Relaxed structures: SnGeSe2

Biaxial strain was applied to SnGeSe2 in the (010) plane. Positive strain is tensile. Indices refer to the conventional cell of the ordered crystal (Pmn21). The atoms and the rest of the lattice relaxed, so that the only stress is the imposed one.

SnGeSe2 (Pmn21), relaxed in rev-vdW-DF2 (VASP):
{"group": "Pmn2_1", "cell": {"a": 4.037, "b": 11.331, "c": 4.447}, "sites": [["Ge", "2a", 0, 0.6214, 0.1194], ["Se", "2a", 0, 0.3988, 0.9982], ["Se", "2a", 0, 0.8922, 0.4749], ["Sn", "2a", 0, 0.1367, 0.4074]]}

SnGeSe2 (Pmn21), +1.2% biaxial strain in the (010) plane, relaxed in rev-vdW-DF2 (VASP):
{"group": "Pmn2_1", "cell": {"a": 4.086, "b": 11.262, "c": 4.499}, "sites": [["Ge", "2a", 0, 0.6222, 0.1242], ["Se", "2a", 0, 0.3991, 0.9951], ["Se", "2a", 0, 0.8913, 0.4784], ["Sn", "2a", 0, 0.1367, 0.4022]]}

SnGeSe2 (Pmn21), +2.4% biaxial strain in the (010) plane, relaxed in rev-vdW-DF2 (VASP):
{"group": "Pmn2_1", "cell": {"a": 4.134, "b": 11.19, "c": 4.552}, "sites": [["Ge", "2a", 0, 0.6228, 0.1273], ["Se", "2a", 0, 0.3994, 0.9905], ["Se", "2a", 0, 0.8908, 0.4837], ["Sn", "2a", 0, 0.137, 0.3984]]}

SnGeSe2 (Pmn21), +3.6% biaxial strain in the (010) plane, relaxed in rev-vdW-DF2 (VASP):
{"group": "Pmn2_1", "cell": {"a": 4.182, "b": 11.112, "c": 4.606}, "sites": [["Ge", "2a", 0, 0.6235, 0.1308], ["Se", "2a", 0, 0.3997, 0.9862], ["Se", "2a", 0, 0.8905, 0.4886], ["Sn", "2a", 0, 0.1376, 0.3943]]}

SnGeSe2 (Pmn21), +3.6% biaxial strain in the (010) plane, other dimensions held, relaxed in rev-vdW-DF2 (VASP):
{"group": "Pmn2_1", "cell": {"a": 4.182, "b": 11.332, "c": 4.606}, "sites": [["Ge", "2a", 0, 0.62, 0.1308], ["Se", "2a", 0, 0.4002, 0.9894], ["Se", "2a", 0, 0.8916, 0.4859], ["Sn", "2a", 0, 0.1343, 0.394]]}
